Relaxed structures: Ag7Ge

Biaxial strain was applied to Ag7Ge in the (001) plane. Positive strain is tensile. The atoms and the rest of the lattice relaxed, so that the only stress is the imposed one.

Ag7Ge (Fm-3m), relaxed in SOGGA (VASP):
{"group": "Fm-3m", "cell": {"a": 8.07}, "sites": [["Ag", "4a", 0, 0, 0], ["Ag", "24d", 0, 0.25, 0.25], ["Ge", "4b", 0, 0, 0.5]]}

Ag7Ge (Fm-3m), -0.5% biaxial strain in the (001) plane, relaxed in r2SCAN (VASP):
{"group": "I4/mmm", "cell": {"a": 5.779, "c": 8.277}, "sites": [["Ag", "2a", 0, 0, 0], ["Ag", "4c", 0, 0.5, 0], ["Ag", "8f", 0.25, 0.25, 0.25], ["Ge", "2b", 0, 0, 0.5]]}

Ag7Ge (Fm-3m), -0.5% biaxial strain in the (001) plane, relaxed in PBEsol (VASP):
{"group": "I4/mmm", "cell": {"a": 5.707, "c": 8.175}, "sites": [["Ag", "2a", 0, 0, 0], ["Ag", "4c", 0, 0.5, 0], ["Ag", "8f", 0.25, 0.25, 0.25], ["Ge", "2b", 0, 0, 0.5]]}

Ag7Ge (Fm-3m), -0.5% biaxial strain in the (001) plane, relaxed in SOGGA (VASP):
{"group": "I4/mmm", "cell": {"a": 5.678, "c": 8.131}, "sites": [["Ag", "2a", 0, 0, 0], ["Ag", "4c", 0, 0.5, 0], ["Ag", "8f", 0.25, 0.25, 0.25], ["Ge", "2b", 0, 0, 0.5]]}

Ag7Ge (Fm-3m), +0.5% biaxial strain in the (001) plane, relaxed in r2SCAN (VASP):
{"group": "I4/mmm", "cell": {"a": 5.837, "c": 8.155}, "sites": [["Ag", "2a", 0, 0, 0], ["Ag", "4c", 0, 0.5, 0], ["Ag", "8f", 0.25, 0.25, 0.25], ["Ge", "2b", 0, 0, 0.5]]}

Ag7Ge (Fm-3m), +0.5% biaxial strain in the (001) plane, relaxed in PBEsol (VASP):
{"group": "I4/mmm", "cell": {"a": 5.765, "c": 8.048}, "sites": [["Ag", "2a", 0, 0, 0], ["Ag", "4c", 0, 0.5, 0], ["Ag", "8f", 0.25, 0.25, 0.25], ["Ge", "2b", 0, 0, 0.5]]}

Ag7Ge (Fm-3m), +0.5% biaxial strain in the (001) plane, relaxed in SOGGA (VASP):
{"group": "I4/mmm", "cell": {"a": 5.735, "c": 8.007}, "sites": [["Ag", "2a", 0, 0, 0], ["Ag", "4c", 0, 0.5, 0], ["Ag", "8f", 0.25, 0.25, 0.25], ["Ge", "2b", 0, 0, 0.5]]}

Ag7Ge (Fm-3m), +1% biaxial strain in the (001) plane, relaxed in r2SCAN (VASP):
{"group": "I4/mmm", "cell": {"a": 5.866, "c": 8.095}, "sites": [["Ag", "2a", 0, 0, 0], ["Ag", "4c", 0, 0.5, 0], ["Ag", "8f", 0.25, 0.25, 0.25], ["Ge", "2b", 0, 0, 0.5]]}

Ag7Ge (Fm-3m), +1% biaxial strain in the (001) plane, relaxed in PBEsol (VASP):
{"group": "I4/mmm", "cell": {"a": 5.793, "c": 7.988}, "sites": [["Ag", "2a", 0, 0, 0], ["Ag", "4c", 0, 0.5, 0], ["Ag", "8f", 0.25, 0.25, 0.25], ["Ge", "2b", 0, 0, 0.5]]}

Ag7Ge (Fm-3m), +1% biaxial strain in the (001) plane, relaxed in SOGGA (VASP):
{"group": "I4/mmm", "cell": {"a": 5.763, "c": 7.947}, "sites": [["Ag", "2a", 0, 0, 0], ["Ag", "4c", 0, 0.5, 0], ["Ag", "8f", 0.25, 0.25, 0.25], ["Ge", "2b", 0, 0, 0.5]]}

Ag7Ge (Fm-3m), +1% biaxial strain in the (001) plane, other dimensions held, relaxed in r2SCAN (VASP):
{"group": "I4/mmm", "cell": {"a": 5.866, "c": 8.214}, "sites": [["Ag", "2a", 0, 0, 0], ["Ag", "4c", 0, 0.5, 0], ["Ag", "8f", 0.25, 0.25, 0.25], ["Ge", "2b", 0, 0, 0.5]]}

Ag7Ge (Fm-3m), +1% biaxial strain in the (001) plane, other dimensions held, relaxed in PBEsol (VASP):
{"group": "I4/mmm", "cell": {"a": 5.793, "c": 8.112}, "sites": [["Ag", "2a", 0, 0, 0], ["Ag", "4c", 0, 0.5, 0], ["Ag", "8f", 0.25, 0.25, 0.25], ["Ge", "2b", 0, 0, 0.5]]}

Ag7Ge (Fm-3m), +1% biaxial strain in the (001) plane, other dimensions held, relaxed in SOGGA (VASP):
{"group": "I4/mmm", "cell": {"a": 5.763, "c": 8.07}, "sites": [["Ag", "2a", 0, 0, 0], ["Ag", "4c", 0, 0.5, 0], ["Ag", "8f", 0.25, 0.25, 0.25], ["Ge", "2b", 0, 0, 0.5]]}
